Zr2ReTe6 (C2/m)

This crystal was derived from Zr2TaTe6 (C2/m) by replacing Ta by Re.

Method
rev-vdW-DF2: plane-wave DFT (VASP), gave the structure
HSE06: hybrid DFT (VASP), at the rev-vdW-DF2 geometry
r2SCAN+rVV10: meta-GGA DFT (VASP), at the rev-vdW-DF2 geometry
mBEEF: meta-GGA DFT (VASP), at the rev-vdW-DF2 geometry

Computing times, on virtual CPUs of a shared AMD EPYC server
Method | k-points | One run
rev-vdW-DF2 (VASP) | 8×8×4 | 4 min on 8 CPUs
r2SCAN+rVV10 (VASP) | 8×8×4 | 11 min on 4 CPUs
mBEEF (VASP) | 8×8×4 | 12 min on 4 CPUs
HSE06 (VASP) | 8×8×4 | 3.2 h on 16 CPUs
One run is the wall time to compute the 9-atom cell from scratch, at fixed geometry with those k-points, plus any analysis of its bands, orbitals and charges, which differs between methods. HSE06 (VASP) takes its exact exchange from every second k-point along each axis.

A machine-learned potential finds that this structure, once disturbed, distorts and gains at least 45 meV per atom. HSE06 tends to make a metal's bands too wide and its moments too large, so a GGA is often nearer to measurement. mBEEF is a meta-GGA that was fitted to molecules, solids and adsorption together. The density of states is a broadened average over interpolated bands, and can be 20% or more from the value at the Fermi level itself. The spins were started parallel, and another order may lie lower.

Structure
data_Zr2ReTe6
_symmetry_space_group_name_H-M 'C2/m'
_symmetry_Int_Tables_number 12
_cell_length_a 14.903
_cell_length_b 3.83
_cell_length_c 9.417
_cell_angle_alpha 90
_cell_angle_beta 111.36
_cell_angle_gamma 90
loop_
_atom_site_label
_atom_site_fract_x
_atom_site_fract_y
_atom_site_fract_z
Zr1 0.6547 0 0.3139
Te1 0.0119 0 0.3042
Te2 0.3086 0 0.3553
Te3 0.6358 0 0.0082
Re1 0 0 0

Properties
Formation energy (eV/atom): rev-vdW-DF2 gives −0.486
Spin moment per atom (μB): rev-vdW-DF2 gives 0.11, HSE06 gives 0.21, r2SCAN+rVV10 gives 0.19, mBEEF gives 0.16
Volume per atom (Å³): rev-vdW-DF2 gives 27.81
Density of states at E_F (states/eV per atom): rev-vdW-DF2 gives 0.69, HSE06 gives 0.27, r2SCAN+rVV10 gives 0.44, mBEEF gives 0.53

It has no band gap in rev-vdW-DF2, and the states at the Fermi level are mainly Re d and Te p. It has none in HSE06 either. With 11×11×5 k-points in place of 8×8×4, rev-vdW-DF2 gives a spin moment per atom of 0.08 μB.